Relaxed structures from a DFT study of Na on Mg's site in MgO (Fm-3m)

They can include metastable forms and reference structures, such as a clean host or a free molecule. Learned potentials proposed many of the starting structures, and made any amorphous part.

A periodic cell (Mg38NaO39, charge -1), relaxed in r2SCAN:
78
Lattice="-6.306 4.204 6.306 -6.306 -6.306 4.204 6.306 4.204 6.306" pbc="T T T"
O -2.103 -2.107 2.096
Mg -2.085 -0.002 2.08
O 0.002 -0.002 2.202
Mg -4.218 -4.224 4.201
O -4.195 -2.097 4.198
Mg -2.103 -2.101 4.195
Mg -4.202 0.002 4.202
O -2.11 0.001 4.207
Mg 0.001 0 4.212
O -4.2 2.099 4.196
Mg -2.1 2.099 4.203
O 0.002 2.111 4.209
Mg 2.104 2.099 4.204
Mg -6.306 -4.226 6.282
O -4.203 -4.206 6.306
O -6.305 -2.099 6.308
Mg -4.201 -2.107 6.299
O -2.11 -2.105 6.292
Mg -6.306 -0.015 6.305
O -4.195 -0.01 6.304
Mg -2.103 -0.004 6.305
O 0.001 0.005 6.295
O -6.304 1.993 6.302
Mg -4.219 2.118 6.3
O -2.09 2.091 6.303
Mg 0.002 2.095 6.306
O 2.095 2.092 6.305
O -4.097 4.202 6.302
Mg -2.09 4.202 6.303
O 4.098 4.201 6.301
O -8.396 -2.107 8.395
Mg -6.305 -2.108 8.398
O -4.212 -2.106 8.394
Mg -2.083 -2.104 8.421
Mg -8.406 -0.005 8.403
O -6.306 -0.012 8.415
Mg -4.205 -0.004 8.402
O -2.104 0.002 8.404
Mg 0 -0.02 8.422
Mg -6.305 2.117 8.384
O -4.201 2.097 8.402
Mg -2.101 2.104 8.404
O 0.001 2.11 8.393
Mg 2.103 2.103 8.405
Mg -4.218 4.202 8.386
O -2.09 4.206 8.414
Mg 0.002 4.207 8.411
O 2.094 4.204 8.413
O -6.305 -2.103 10.507
Mg -4.214 -2.103 10.506
O -8.397 0.008 10.504
Mg -6.304 0.005 10.502
O -4.212 0.008 10.502
Mg -2.084 -0.02 10.506
O 0.001 0.104 10.505
O -6.307 2.094 10.51
Mg -4.204 2.103 10.5
O -2.111 2.109 10.504
Mg 0 2.112 10.504
O -4.195 4.205 10.515
Mg -2.103 4.207 10.509
O 0.001 4.195 10.501
O -2.103 6.305 10.503
Mg 0.002 6.323 10.524
Mg -8.407 -0.001 12.606
O -6.306 -0.012 12.597
Mg -4.204 -0.001 12.604
O -2.102 -0.003 12.611
Mg -6.304 2.098 12.592
O -4.194 2.098 12.598
Mg -2.103 2.095 12.606
Mg -4.201 4.2 12.613
O -2.11 4.193 12.611
Mg -2.083 6.322 12.606
O -6.304 2.101 14.601
Mg -4.219 2.1 14.728
O -4.201 4.206 14.711
Na -6.304 2.099 16.81

A periodic cell (Mg38NaO39, charge +1), relaxed in r2SCAN:
78
Lattice="-6.306 4.204 6.306 -6.306 -6.306 4.204 6.306 4.204 6.306" pbc="T T T"
O -2.096 -2.066 2.059
O 0.017 -0.009 2.239
Mg -2.039 0.053 2.159
Mg -4.029 -4.251 4.2
O -4.249 -2.159 4.186
Mg -2.081 -2.083 4.194
Mg -4.2 0.015 4.204
O -2.124 0.002 4.217
Mg 0.003 0.011 4.237
O -4.208 2.102 4.219
Mg -2.115 2.123 4.226
O 0.01 2.12 4.231
Mg 2.112 2.118 4.217
O -6.308 -2.164 6.249
O -4.233 -4.204 6.264
Mg -4.201 -2.126 6.288
O -2.115 -2.105 6.28
Mg -6.284 -0.051 6.308
O -4.202 -0.041 6.291
Mg -2.113 0.004 6.291
O 0.011 0.015 6.296
O -6.317 1.917 6.311
Mg -4.189 2.08 6.306
O -2.09 2.093 6.306
Mg -0.012 2.085 6.316
O 2.158 2.153 6.323
Na -6.076 3.978 6.305
Mg -2.053 4.192 6.306
O -0.019 4.186 6.323
Mg -6.353 -4.269 6.366
Mg -2.04 -2.048 8.348
O -8.39 -2.094 8.402
Mg -6.315 -2.117 8.404
Mg -0.05 -0.062 8.353
Mg -8.382 -0.021 8.41
O -6.301 -0.037 8.409
Mg -4.225 0.003 8.375
O -2.148 0.044 8.367
Mg -6.299 2.111 8.399
O -4.207 2.109 8.409
Mg -2.114 2.126 8.377
Mg 2.109 2.1 8.408
Mg -4.206 4.213 8.402
O -2.087 4.226 8.429
Mg -0.011 4.225 8.414
O 2.143 4.21 8.365
O -4.164 -2.098 8.455
O -0.003 2.062 8.451
O -10.324 -2.087 10.512
Mg -4.351 -2.08 10.515
O -1.683 -1.57 10.511
O -0.53 -0.417 10.51
O -8.353 0.03 10.498
Mg -6.315 0.019 10.506
O -4.265 0.005 10.508
Mg -2.348 0.245 10.506
O -6.308 2.105 10.51
Mg -4.258 2.175 10.503
O -2.104 2.164 10.502
Mg -0.018 2.246 10.497
O -4.19 4.24 10.531
Mg -2.117 4.225 10.506
O 0.004 4.224 10.49
Mg 0.01 6.323 10.521
O -2.096 6.357 10.56
Mg -8.384 0.011 12.618
O -6.305 -0.014 12.605
Mg -4.226 0.015 12.644
Mg -6.298 2.089 12.579
O -4.201 2.108 12.591
Mg -2.119 2.102 12.638
Mg -4.206 4.191 12.623
O -2.11 4.155 12.623
Mg -2.051 6.143 12.619
O -2.148 0.039 12.656
O -6.29 2.092 14.577
Mg -4.208 2.1 14.721
O -4.235 4.204 14.755

A periodic cell (Mg79NaO80, charge -1), relaxed in r2SCAN:
160
Lattice="-4.204 8.408 8.408 -8.408 8.408 -4.204 -4.204 -8.408 8.408" pbc="T T T"
O -4.204 4.204 -2.102
Mg -8.409 6.324 -2.121
O -6.304 6.303 -2.1
O -8.41 8.408 -1.988
O -4.217 2.114 -0.003
Mg -2.084 2.084 -0.001
Mg -8.41 4.205 -0.001
O -6.307 4.206 0
Mg -4.204 4.203 -0.002
Mg -10.507 6.309 -0.003
O -8.41 6.294 0.013
Mg -6.312 6.31 -0.003
Mg -8.41 8.408 0.013
Mg -10.507 10.507 -0.003
Mg -6.306 0 2.102
O -4.218 0 2.112
Mg -2.085 0 2.082
O -10.507 2.105 2.099
Mg -8.411 2.098 2.107
O -6.306 2.104 2.101
Mg -4.202 2.099 2.096
O -2.105 2.105 2.104
Mg -10.514 4.202 2.105
O -8.407 4.202 2.102
Mg -6.306 4.204 2.102
O -4.205 4.202 2.101
O -10.511 6.308 2.103
Mg -8.408 6.302 2.103
O -6.306 6.304 2.102
Mg -10.514 8.408 2.101
O -8.412 8.408 2.103
Mg -6.306 8.408 2.102
O -10.511 10.508 2.103
Mg -8.408 10.514 2.102
Mg -10.514 12.614 2.105
O -2.102 -4.204 4.204
Mg -6.305 -2.106 4.203
O -4.206 -2.102 4.201
O -10.395 0 4.205
Mg -8.394 0 4.205
O -6.305 0 4.207
Mg -4.203 0 4.199
O -2.116 0 4.216
Mg -10.528 2.084 4.204
O -8.394 2.114 4.205
Mg -6.305 2.106 4.204
O -4.206 2.102 4.201
O -10.498 4.218 4.204
Mg -8.409 4.203 4.205
O -6.305 4.206 4.203
Mg -4.202 4.205 4.204
O -2.102 4.204 4.204
Mg -10.506 6.306 4.204
O -8.406 6.306 4.202
Mg -6.301 6.31 4.206
O -4.202 6.294 4.19
O -10.512 8.408 4.2
Mg -8.404 8.408 4.204
O -6.316 8.408 4.189
Mg -10.506 10.509 4.204
O -8.406 10.51 4.202
O -10.498 12.598 4.204
Mg -6.303 -4.206 6.309
O -4.204 -4.19 6.294
Mg -8.411 -2.099 6.303
O -6.304 -2.1 6.306
Mg -4.204 -2.102 6.301
Mg -10.53 0 6.288
O -8.396 0 6.319
Mg -6.307 0 6.309
O -4.208 0 6.308
Mg -12.613 2.084 6.287
O -10.508 2.105 6.308
Mg -8.411 2.099 6.303
O -6.304 2.1 6.306
Mg -4.204 2.101 6.301
O -12.612 4.218 6.317
Mg -10.514 4.202 6.302
O -8.408 4.204 6.306
Mg -6.302 4.206 6.309
O -4.204 4.19 6.294
Mg -12.613 6.307 6.31
O -10.512 6.308 6.304
Mg -8.405 6.309 6.308
O -6.308 6.303 6.303
Mg -4.203 6.323 6.324
O -12.608 8.408 6.303
Mg -10.509 8.408 6.302
O -8.42 8.408 6.291
Mg -6.286 8.408 6.322
Mg -12.613 10.509 6.31
O -10.512 10.508 6.305
Mg -8.405 10.507 6.308
O -12.612 12.598 6.317
Mg -10.514 12.614 6.302
O -4.204 -6.191 8.407
O -6.318 -4.19 8.407
Mg -4.204 -4.189 8.408
O -8.41 -2.102 8.409
Mg -6.31 -2.102 8.407
O -4.204 -2.096 8.408
O -10.5 0 8.422
Mg -8.412 0 8.407
O -6.304 0 8.412
Mg -4.204 0 8.408
O -12.614 2.114 8.421
Mg -10.516 2.098 8.405
O -8.41 2.102 8.409
Mg -6.31 2.101 8.407
O -4.204 2.097 8.407
Mg -12.614 4.203 8.407
O -10.511 4.202 8.408
Mg -8.408 4.205 8.406
O -6.318 4.19 8.407
Mg -4.204 4.189 8.408
O -4.204 6.191 8.407
O -12.61 6.306 8.41
Mg -10.511 6.302 8.407
O -8.422 6.294 8.406
Mg -6.288 6.324 8.407
O -14.7 8.408 8.395
Mg -12.613 8.408 8.412
O -10.512 8.408 8.404
Mg -8.422 8.408 8.405
O -6.421 8.408 8.406
Na -4.204 8.408 8.406
O -12.61 10.51 8.41
Mg -10.511 10.514 8.408
Mg -6.302 -4.206 10.506
Mg -8.408 -2.106 10.509
O -6.305 -2.1 10.508
O -8.405 0 10.508
Mg -6.303 0 10.511
O -10.51 2.104 10.51
Mg -8.408 2.106 10.508
O -6.305 2.1 10.508
O -12.611 4.206 10.51
Mg -10.51 4.204 10.509
O -8.409 4.206 10.509
Mg -6.302 4.206 10.506
O -14.711 6.303 10.507
Mg -12.615 6.31 10.515
O -10.51 6.304 10.509
Mg -8.405 6.31 10.504
O -6.309 6.303 10.512
Mg -14.731 8.408 10.529
O -12.598 8.408 10.499
Mg -6.309 -2.099 12.614
Mg -8.406 0 12.598
Mg -10.505 2.098 12.614
O -8.406 2.114 12.598
Mg -6.309 2.099 12.614
Mg -12.612 4.205 12.613
O -10.509 4.202 12.611
Mg -8.406 4.203 12.612
Mg -14.732 6.324 12.612
O -12.599 6.294 12.614
O -8.407 0 14.599
O -10.512 2.105 14.711
Mg -8.408 2.084 14.732

A periodic cell (Mg38NaO39, charge -1), relaxed in HSE06:
78
Lattice="-6.306 4.204 6.306 -6.306 -6.306 4.204 6.306 4.204 6.306" pbc="T T T"
O -2.103 -2.102 2.1
Mg -2.085 0.001 2.082
O 0 0.001 2.214
Mg -4.221 -4.221 4.195
O -4.19 -2.095 4.195
Mg -2.1 -2.1 4.199
Mg -4.202 0.001 4.204
O -2.111 0.002 4.208
Mg 0.002 0.004 4.215
O -4.202 2.1 4.203
Mg -2.099 2.101 4.2
O -0.001 2.114 4.207
Mg 2.098 2.101 4.198
Mg -6.304 -4.221 6.283
O -4.199 -4.206 6.298
O -6.306 -2.095 6.306
Mg -4.203 -2.106 6.297
O -2.112 -2.109 6.295
Mg -6.304 -0.015 6.305
O -4.192 -0.01 6.306
Mg -2.101 -0.007 6.304
O 0.002 0.003 6.296
O -6.307 1.987 6.303
Mg -4.221 2.116 6.307
O -2.094 2.088 6.303
Mg 0 2.095 6.302
O 2.093 2.087 6.301
Na -6.305 4.203 6.304
Mg 2.085 4.201 6.301
O -8.401 -2.104 8.39
Mg -6.306 -2.106 8.397
O -4.212 -2.104 8.392
Mg -2.086 -2.107 8.421
Mg -8.403 -0.002 8.404
O -6.304 -0.008 8.416
Mg -4.204 -0.003 8.405
O -2.101 -0.004 8.403
Mg 0.003 -0.021 8.421
Mg -6.306 2.121 8.387
O -4.201 2.101 8.407
Mg -2.098 2.099 8.403
O 0.001 2.106 8.389
Mg 2.1 2.101 8.401
Mg -4.222 4.205 8.387
O -2.095 4.202 8.413
Mg 0 4.202 8.406
O 2.094 4.203 8.415
O -10.391 -2.104 10.505
Mg -8.388 -2.104 10.504
O -6.305 -2.105 10.504
O -2.218 -2.103 10.506
O -8.4 0.009 10.504
Mg -6.306 0.001 10.504
O -4.212 0.009 10.507
Mg -2.085 -0.018 10.503
O 0 0.113 10.505
O -6.302 2.094 10.514
Mg -4.199 2.105 10.505
O -2.109 2.108 10.501
Mg 0.003 2.115 10.5
O -4.191 4.206 10.513
Mg -2.101 4.203 10.509
O 0.002 4.196 10.498
O -2.104 6.302 10.507
Mg 0 6.321 10.524
Mg -8.403 -0.003 12.606
O -6.303 -0.016 12.601
Mg -4.205 -0.003 12.609
O -2.103 0 12.606
Mg -6.305 2.095 12.596
O -4.193 2.095 12.601
Mg -2.102 2.099 12.601
Mg -4.202 4.197 12.608
O -2.11 4.195 12.611
Mg -2.086 6.322 12.612
O -6.306 2.098 14.598
Mg -4.221 2.099 14.727
O -4.199 4.2 14.707

A periodic cell (Mg38NaO39, net moment 1 μB), relaxed in HSE06:
78
Lattice="-6.306 4.204 6.306 -6.306 -6.306 4.204 6.306 4.204 6.306" pbc="T T T"
O -2.101 -2.1 2.095
Mg -2.162 -0.002 2.077
O 0.001 -0.007 2.159
Mg -4.213 -4.219 4.204
O -4.191 -2.091 4.197
Mg -2.105 -2.101 4.188
Mg -4.214 0.004 4.205
O -2.082 0.004 4.183
O -4.2 2.1 4.199
Mg -2.103 2.106 4.197
O 0.001 2.089 4.186
Mg 2.106 2.106 4.197
Mg 0.001 0.012 4.311
O -4.204 -4.21 6.301
Mg -6.305 -4.147 6.286
O -6.305 -2.088 6.31
Mg -4.192 -2.1 6.296
O -2.105 -2.101 6.283
Mg -6.305 -0.018 6.3
O -4.184 -0.009 6.299
Mg -2.105 -0.004 6.321
O 0.001 0.008 6.313
O -6.305 1.994 6.312
Mg -4.213 2.111 6.304
O -2.087 2.085 6.3
Mg 0.001 2.104 6.32
O 2.09 2.085 6.3
O -4.096 4.201 6.315
O 0.001 4.194 6.296
O 4.098 4.201 6.315
O -8.401 -2.107 8.393
Mg -6.305 -2.099 8.401
O -4.209 -2.108 8.393
Mg -2.084 -2.107 8.413
Mg -8.414 -0.01 8.404
O -6.305 -0.016 8.417
Mg -4.196 -0.01 8.404
O -2.1 -0.006 8.414
Mg 0.001 -0.024 8.422
Mg -6.305 2.044 8.374
O -4.203 2.103 8.401
Mg -2.091 2.094 8.406
O 0.001 2.102 8.401
Mg 2.093 2.094 8.406
Mg -4.142 4.202 8.383
O -2.083 4.205 8.416
Mg 0.001 4.207 8.41
O 2.086 4.205 8.415
Mg -8.386 -2.106 10.501
Mg -4.224 -2.107 10.501
O -8.393 0.011 10.501
Mg -6.305 -0.009 10.504
O -4.217 0.01 10.501
Mg -2.091 -0.015 10.509
O 0.001 0.098 10.526
O -6.304 2.131 10.48
Mg -4.198 2.103 10.495
O -2.112 2.113 10.503
Mg 0.002 2.119 10.499
O -4.222 4.208 10.489
Mg -2.09 4.208 10.511
O 0.001 4.2 10.504
O -2.103 6.304 10.505
Mg 0.001 6.318 10.517
Mg -8.396 0.007 12.602
O -6.305 -0.005 12.587
Mg -4.213 0.007 12.602
O -2.1 -0.006 12.607
Mg -6.305 2.095 12.601
O -4.199 2.103 12.589
Mg -2.113 2.104 12.602
Mg -4.199 4.2 12.627
O -2.119 4.195 12.606
Mg -2.091 6.315 12.61
O -6.305 2.095 14.593
Mg -4.22 2.097 14.719
O -4.203 4.199 14.72
Na -6.305 2.095 16.759

A periodic cell (Mg38NaO39, charge +1), relaxed in HSE06:
78
Lattice="-6.306 4.204 6.306 -6.306 -6.306 4.204 6.306 4.204 6.306" pbc="T T T"
O -2.093 -2.065 2.06
O 0.018 -0.008 2.237
Mg -2.039 0.056 2.158
Mg -4.034 -4.248 4.199
O -4.249 -2.159 4.185
Mg -2.084 -2.081 4.197
Mg -4.199 0.012 4.202
O -2.126 0.002 4.215
Mg 0.005 0.013 4.232
O -4.21 2.102 4.224
Mg -2.114 2.125 4.226
O 0.012 2.125 4.229
Mg 2.115 2.119 4.221
O -6.307 -2.161 6.249
O -4.231 -4.204 6.263
Mg -4.203 -2.127 6.285
O -2.117 -2.109 6.283
Mg -6.283 -0.046 6.309
O -4.202 -0.04 6.288
Mg -2.115 0.003 6.288
O 0.011 0.017 6.295
O -6.315 1.928 6.313
Mg -4.183 2.076 6.308
O -2.088 2.092 6.303
Mg -0.01 2.085 6.314
O 2.158 2.151 6.324
Na -6.069 3.971 6.309
Mg -2.06 4.19 6.307
O -0.018 4.186 6.322
Mg -6.353 -4.267 6.366
Mg -2.042 -2.047 8.349
O -8.388 -2.092 8.402
Mg -6.313 -2.115 8.403
Mg -0.052 -0.061 8.352
Mg -8.383 -0.021 8.41
O -6.303 -0.037 8.41
Mg -4.225 -0.001 8.373
O -2.15 0.044 8.358
Mg -6.301 2.11 8.404
O -4.209 2.111 8.407
Mg -2.111 2.125 8.375
O -0.003 2.061 8.449
Mg 2.109 2.1 8.409
Mg -4.203 4.218 8.405
O -2.084 4.227 8.431
Mg -0.008 4.221 8.413
O 2.144 4.212 8.366
O -4.164 -2.101 8.455
O -10.337 -2.086 10.512
Mg -4.344 -2.082 10.516
O -1.646 -1.547 10.511
O -0.555 -0.454 10.51
O -8.359 0.032 10.498
Mg -6.318 0.02 10.507
O -4.268 0.007 10.506
Mg -2.354 0.249 10.505
O -6.311 2.105 10.515
Mg -4.262 2.177 10.503
O -2.108 2.165 10.5
Mg -0.018 2.236 10.496
O -4.187 4.24 10.532
Mg -2.117 4.224 10.504
O 0.005 4.218 10.487
Mg 0.007 6.319 10.52
O -2.095 6.357 10.561
Mg -8.383 0.009 12.619
O -6.306 -0.018 12.606
Mg -4.226 0.015 12.645
Mg -6.296 2.087 12.586
O -4.198 2.109 12.59
Mg -2.116 2.105 12.637
Mg -4.208 4.191 12.623
O -2.113 4.161 12.624
Mg -2.052 6.148 12.621
O -2.149 0.042 12.663
O -6.29 2.092 14.582
Mg -4.205 2.101 14.719
O -4.236 4.2 14.755

A periodic cell (Mg38NaO39, charge +1), relaxed in DD-RSH-CAM:
78
Lattice="-6.306 4.204 6.306 -6.306 -6.306 4.204 6.306 4.204 6.306" pbc="T T T"
O -2.091 -2.068 2.058
O 0.015 -0.005 2.249
Mg -2.039 0.058 2.164
Mg -4.014 -4.247 4.198
O -4.248 -2.156 4.184
Mg -2.081 -2.081 4.196
Mg -4.194 0.017 4.202
O -2.122 0.002 4.217
Mg 0.01 0.013 4.236
O -4.215 2.105 4.224
Mg -2.121 2.128 4.226
O 0.008 2.124 4.23
Mg 2.114 2.122 4.225
O -6.305 -2.16 6.246
O -4.228 -4.205 6.261
Mg -4.202 -2.131 6.281
O -2.115 -2.108 6.28
Mg -6.282 -0.046 6.311
O -4.207 -0.041 6.288
Mg -2.122 0.004 6.288
O 0.007 0.017 6.295
O -6.314 1.919 6.313
Mg -4.183 2.078 6.308
O -2.087 2.093 6.302
Mg -0.011 2.082 6.313
O 2.16 2.149 6.325
Na -6.072 3.976 6.308
Mg -2.057 4.188 6.307
O -0.021 4.184 6.324
Mg -6.355 -4.269 6.371
Mg -2.04 -2.044 8.342
Mg -0.053 -0.065 8.348
O -8.387 -2.091 8.404
Mg -6.315 -2.118 8.403
Mg -8.375 -0.025 8.41
O -6.299 -0.04 8.409
Mg -4.222 -0.003 8.373
O -2.15 0.044 8.352
Mg -6.302 2.113 8.401
O -4.211 2.112 8.405
Mg -2.113 2.122 8.375
Mg 2.109 2.099 8.408
Mg -4.206 4.22 8.402
O -2.086 4.226 8.43
Mg -0.014 4.227 8.415
O 2.139 4.212 8.365
O -4.167 -2.1 8.458
O -0.007 2.062 8.45
O -10.324 -2.083 10.512
Mg -4.363 -2.085 10.518
O -1.642 -1.529 10.511
O -0.573 -0.457 10.51
O -8.352 0.032 10.497
Mg -6.314 0.022 10.506
O -4.264 0.005 10.508
Mg -2.353 0.248 10.504
O -6.31 2.105 10.515
Mg -4.264 2.178 10.502
O -2.11 2.163 10.5
Mg -0.018 2.254 10.494
O -4.183 4.239 10.533
Mg -2.117 4.22 10.501
O 0.008 4.221 10.488
Mg 0.002 6.322 10.522
O -2.098 6.355 10.563
Mg -8.38 0.01 12.62
O -6.305 -0.016 12.604
Mg -4.224 0.014 12.646
Mg -6.293 2.086 12.583
O -4.197 2.109 12.589
Mg -2.115 2.101 12.639
Mg -4.211 4.188 12.623
O -2.114 4.154 12.624
Mg -2.049 6.127 12.621
O -2.149 0.041 12.67
O -6.293 2.093 14.569
Mg -4.209 2.105 14.721
O -4.231 4.2 14.756

A periodic cell (Mg38NaO39, charge -1), relaxed in DD-RSH-CAM:
78
Lattice="-6.306 4.204 6.306 -6.306 -6.306 4.204 6.306 4.204 6.306" pbc="T T T"
O -2.103 -2.102 2.101
Mg -2.085 0.001 2.082
O 0 0.001 2.22
Mg -4.221 -4.221 4.194
O -4.189 -2.094 4.195
Mg -2.1 -2.1 4.199
Mg -4.201 0.001 4.204
O -2.112 0.002 4.209
Mg 0.002 0.004 4.214
O -4.202 2.1 4.204
Mg -2.099 2.101 4.2
O -0.001 2.115 4.208
Mg 2.098 2.101 4.198
Mg -6.304 -4.22 6.283
O -4.198 -4.206 6.297
O -6.306 -2.092 6.306
Mg -4.203 -2.106 6.297
O -2.112 -2.109 6.294
Mg -6.304 -0.014 6.305
O -4.191 -0.011 6.306
Mg -2.101 -0.007 6.304
O 0.002 0.003 6.294
O -6.307 1.981 6.303
Mg -4.221 2.117 6.307
O -2.093 2.088 6.303
Mg 0 2.094 6.302
O 2.092 2.087 6.301
Na -6.305 4.203 6.305
Mg 2.086 4.201 6.301
O -8.4 -2.104 8.39
Mg -6.306 -2.106 8.397
O -4.214 -2.104 8.391
Mg -2.086 -2.107 8.421
Mg -8.403 -0.002 8.404
O -6.304 -0.009 8.417
Mg -4.204 -0.003 8.405
O -2.101 -0.004 8.403
Mg 0.003 -0.022 8.421
Mg -6.305 2.121 8.388
O -4.201 2.102 8.407
Mg -2.098 2.099 8.403
O 0.001 2.107 8.388
Mg 2.1 2.101 8.401
Mg -4.222 4.205 8.386
O -2.094 4.202 8.414
Mg 0 4.203 8.406
O 2.093 4.203 8.416
O -10.385 -2.104 10.505
Mg -8.389 -2.104 10.504
O -6.305 -2.105 10.504
O -2.225 -2.103 10.506
O -8.399 0.009 10.504
Mg -6.307 0.002 10.504
O -4.214 0.01 10.507
Mg -2.085 -0.018 10.502
O 0 0.118 10.504
O -6.301 2.094 10.517
Mg -4.198 2.104 10.505
O -2.109 2.109 10.501
Mg 0.003 2.113 10.499
O -4.191 4.206 10.514
Mg -2.101 4.203 10.508
O 0.002 4.194 10.498
O -2.104 6.302 10.508
Mg 0 6.32 10.525
Mg -8.403 -0.003 12.607
O -6.303 -0.017 12.6
Mg -4.205 -0.003 12.609
O -2.103 0 12.606
Mg -6.305 2.095 12.598
O -4.192 2.095 12.6
Mg -2.102 2.099 12.601
Mg -4.201 4.197 12.608
O -2.111 4.194 12.611
Mg -2.086 6.323 12.612
O -6.306 2.097 14.593
Mg -4.221 2.098 14.727
O -4.199 4.2 14.706

A periodic cell (Mg38NaO39, net moment 1 μB), relaxed in DD-RSH-CAM:
78
Lattice="-6.306 4.204 6.306 -6.306 -6.306 4.204 6.306 4.204 6.306" pbc="T T T"
O -2.097 -2.097 2.094
Mg -2.204 -0.001 2.077
O 0.001 -0.006 2.123
Mg -4.212 -4.219 4.203
O -4.189 -2.09 4.195
Mg -2.104 -2.1 4.188
Mg -4.215 0.002 4.21
O -2.071 0.004 4.177
O -4.2 2.098 4.2
Mg -2.103 2.102 4.195
O 0.001 2.08 4.176
Mg 2.105 2.102 4.195
Mg 0.001 0.011 4.359
O -4.207 -4.212 6.298
Mg -6.305 -4.106 6.278
O -6.305 -2.084 6.309
Mg -4.188 -2.094 6.294
O -2.105 -2.098 6.283
Mg -6.305 -0.021 6.296
O -4.185 -0.006 6.304
Mg -2.11 -0.002 6.324
O 0.001 0.008 6.322
O -6.305 1.987 6.324
Mg -4.212 2.113 6.304
O -2.085 2.085 6.299
Mg 0.001 2.107 6.324
O 2.087 2.085 6.299
O -4.09 4.201 6.322
O 0.001 4.194 6.294
O 4.092 4.201 6.322
O -8.397 -2.113 8.388
Mg -6.305 -2.095 8.402
O -4.213 -2.113 8.388
Mg -2.087 -2.109 8.415
Mg -8.416 -0.016 8.407
O -6.305 -0.019 8.418
Mg -4.194 -0.016 8.407
O -2.101 -0.008 8.415
Mg 0.001 -0.02 8.422
Mg -6.305 2.005 8.383
O -4.206 2.107 8.4
Mg -2.086 2.09 8.406
O 0.001 2.105 8.399
Mg 2.089 2.09 8.406
Mg -4.1 4.203 8.383
O -2.075 4.205 8.416
Mg 0.001 4.206 8.41
O 2.077 4.205 8.416
Mg -8.386 -2.105 10.494
Mg -4.224 -2.105 10.494
O -8.391 0.012 10.502
Mg -6.305 -0.009 10.508
O -4.219 0.012 10.502
Mg -2.091 -0.015 10.509
O 0.001 0.105 10.526
O -6.305 2.141 10.483
Mg -4.2 2.104 10.494
O -2.115 2.114 10.502
Mg 0.001 2.12 10.494
O -4.233 4.208 10.483
Mg -2.089 4.206 10.516
O 0.001 4.2 10.503
O -2.104 6.302 10.506
Mg 0.001 6.316 10.52
Mg -8.392 0.012 12.603
O -6.305 -0.008 12.589
Mg -4.218 0.012 12.603
O -2.097 -0.008 12.604
Mg -6.305 2.088 12.609
O -4.198 2.106 12.589
Mg -2.116 2.11 12.6
Mg -4.194 4.202 12.63
O -2.119 4.198 12.61
Mg -2.092 6.317 12.611
O -6.305 2.094 14.587
Mg -4.216 2.095 14.721
O -4.203 4.196 14.721
Na -6.305 2.096 16.729
